Relaxed structures: NbSe2

Sheets with different numbers of (0001) layers were taken from layered NbSe2, stacked as in the bulk. Each sheet stands free in vacuum, and its atoms and in-plane lattice relaxed.

NbSe2 (P63/mmc), relaxed in r2SCAN+rVV10 (VASP):
{"group": "P6_3/mmc", "cell": {"a": 3.467, "c": 12.649}, "sites": [["Nb", "2b", 0, 0, 0.25], ["Se", "4f", "1/3", "2/3", 0.1186]]}

A sheet of NbSe2 (P63/mmc), 1 layer, relaxed in LDA (VASP):
3
Lattice="3.3998 0 0 -1.6999 2.9443 0 0 0 16.3553" pbc="T T F"
Se 0 1.963 6.512
Nb 0 0 8.178
Se 0 1.963 9.843

A sheet of NbSe2 (P63/mmc), 1 layer, relaxed in r2SCAN+rVV10 (VASP):
3
Lattice="3.4668 0 0 -1.7334 3.0023 0 0 0 16.3553" pbc="T T F"
Se 0 2.002 6.514
Nb 0 0 8.178
Se 0 2.002 9.841

A sheet of NbSe2 (P63/mmc), 2 layers, relaxed in LDA (VASP):
6
Lattice="3.3965 0 0 -1.6983 2.9415 0 0 0 22.4366" pbc="T T F"
Se 0 1.961 6.521
Nb 0 0 8.201
Se 0 1.961 9.856
Se 1.698 0.98 12.58
Nb 0 0 14.236
Se 1.698 0.98 15.916

A sheet of NbSe2 (P63/mmc), 2 layers, relaxed in r2SCAN+rVV10 (VASP):
6
Lattice="3.4652 0 0 -1.7326 3.001 0 0 0 22.4366" pbc="T T F"
Se 0 2.001 6.364
Nb 0 0 8.036
Se 0 2.001 9.692
Se 1.733 1 12.744
Nb 0 0 14.401
Se 1.733 1 16.073

A sheet of NbSe2 (P63/mmc), 3 layers, relaxed in LDA (VASP):
9
Lattice="3.3958 0 0 -1.6979 2.9408 0 0 0 28.518" pbc="T T F"
Se 0 1.961 6.523
Nb 0 0 8.207
Se 0 1.961 9.861
Se 1.698 0.98 12.593
Nb 0 0 14.259
Se 1.698 0.98 15.925
Se 0 1.961 18.657
Nb 0 0 20.311
Se 0 1.961 21.995

A sheet of NbSe2 (P63/mmc), 4 layers, relaxed in LDA (VASP):
12
Lattice="3.3957 0 0 -1.6978 2.9407 0 0 0 34.5994" pbc="T T F"
Se 0 1.96 6.531
Nb 0 0 8.216
Se 0 1.96 9.871
Se 1.698 0.98 12.599
Nb 0 0 14.268
Se 1.698 0.98 15.932
Se 0 1.96 18.667
Nb 0 0 20.332
Se 0 1.96 22
Se 1.698 0.98 24.729
Nb 0 0 26.383
Se 1.698 0.98 28.068
